Orthorhombic Co3MoN4 from first principles

This crystal was built from Zn3MoN4 (Pmn21) by replacing Zn by Co.

How was it computed?
The geometry is from r2SCAN (our DFT code, 500 eV cutoff) under symmetry constraints. Values from PBEsol (our DFT code) follow a separate relaxation.

Computing times, on virtual CPUs of a shared AMD EPYC server
Method | k-points | One run
r2SCAN (our DFT code) | 5×6×6 | 1.8 min on 1 CPU
PBEsol (our DFT code) | 5×6×6 | 85 s on 1 CPU
r2SCAN+rVV10 (our DFT code) | 5×6×6 | 87 s on 1 CPU
HSE06 (VASP) | 3×3×3 | not given
HISS (our DFT code) | 5×6×6 | 2.1 min on 8 CPUs
PBEsol+DMFT (w2dynamics) | 8×8×6 | not given
One run is the wall time to compute the 16-atom cell from scratch, at fixed geometry with those k-points, plus any analysis of its bands, orbitals and charges, which differs between methods. DMFT's k-points and times are for primitive cells, which can have fewer atoms, and one run covers its bands and all the iterations of its loop.

A machine-learned potential finds that this structure, once disturbed, distorts and gains at least 9 meV per atom. The properties listed below are for a state with no moment on Co. The density of states is a broadened average over interpolated bands, and can be 20% or more from the value at the Fermi level itself.

Where are the atoms?
The crystal is orthorhombic (Pmn21). Its primitive cell in fractional coordinates:
a, b, c = 6.026, 5.154, 5.095 Å; α, β, γ = 90°, 90°, 90°
N 0 0.8286 0.4072
N 0.5 0.1714 0.9072
N 0 0.1106 0.8677
N 0.5 0.8894 0.3677
N 0.269 0.3488 0.3554
N 0.231 0.6512 0.8554
N 0.731 0.3488 0.3554
N 0.769 0.6512 0.8554
Co 0 0.8003 0.038
Co 0.5 0.1997 0.538
Co 0.2758 0.6881 0.4916
Co 0.2242 0.3119 0.9916
Co 0.7242 0.6881 0.4916
Co 0.7758 0.3119 0.9916
Mo 0 0.1924 0.494
Mo 0.5 0.8076 0.994

What does the calculation predict?
Property | r2SCAN | PBEsol
Formation energy (eV/atom) | 0.010 | −0.104
Volume per atom (Å³) | 9.89 | 9.71
Density of states within 0.4 eV of E_F (states/eV per atom) | 0.56 | 0.62
Highest phonon at Γ (cm⁻¹) | 680 | 694

It has no band gap in r2SCAN. It has none in HISS either. The hybrid HISS in our DFT code disagrees on the density of states within 0.4 eV of E_F, giving 0.23 states/eV per atom. Dynamical mean-field theory (PBEsol+DMFT in w2dynamics; U = 8.1 eV and J = 0.88 eV on Co d; U = 3.7 eV and J = 0.53 eV on Mo d; a static U of 6 eV on N p) describes the paramagnet at 600 K. Such results depend on U and J, and some true Mott insulators stay metals. The paramagnet is a Fermi liquid. It has a mass enhancement of 1.4 and no large unscreened d moment.

What is known of its stability?
At 0 K, r2SCAN finds no imaginary vibration at the zone centre, though PBEsol finds it unstable, with imaginary vibration at the zone centre (down to 74i cm⁻¹).